Relaxed structures: CoC2N2S2

Biaxial strain was applied to a sheet of CoC2N2S2 in its plane. Positive strain is tensile. Only the atoms relaxed in the strained cells.

A sheet of CoC2N2S2, spin-polarized, relaxed in LDA (VASP):
7
Lattice="5.3412 0.0424 0 -1.1346 3.2492 0 0 0 15.9404" pbc="T T F"
S 4.083 1.426 6.552
C 2.554 0.892 6.794
N 1.478 0.516 7.076
Co 0 0 7.97
N 2.728 2.775 8.864
C 1.652 2.4 9.147
S 0.123 1.866 9.388

A sheet of CoC2N2S2, +1% biaxial strain in its plane, spin-polarized, relaxed in LDA (VASP):
7
Lattice="5.395 0.0424 0 -1.1462 3.2826 0 0 0 15.9404" pbc="T T F"
S 4.101 1.432 6.577
C 2.568 0.897 6.812
N 1.486 0.519 7.075
Co 0 0 7.97
N 2.763 2.806 8.866
C 1.681 2.428 9.128
S 0.148 1.893 9.364

A sheet of CoC2N2S2, +2% biaxial strain in its plane, spin-polarized, relaxed in LDA (VASP):
7
Lattice="5.4485 0.0429 0 -1.1576 3.3151 0 0 0 15.9404" pbc="T T F"
S 4.119 1.438 6.601
C 2.582 0.902 6.83
N 1.495 0.522 7.073
Co 0 0 7.97
N 2.796 2.836 8.867
C 1.709 2.456 9.11
S 0.172 1.92 9.34

A sheet of CoC2N2S2, +3% biaxial strain in its plane, spin-polarized, relaxed in LDA (VASP):
7
Lattice="5.5019 0.0433 0 -1.1689 3.3476 0 0 0 15.9404" pbc="T T F"
S 4.135 1.444 6.621
C 2.595 0.906 6.848
N 1.504 0.525 7.075
Co 0 0 7.97
N 2.829 2.866 8.865
C 1.738 2.485 9.093
S 0.197 1.947 9.319
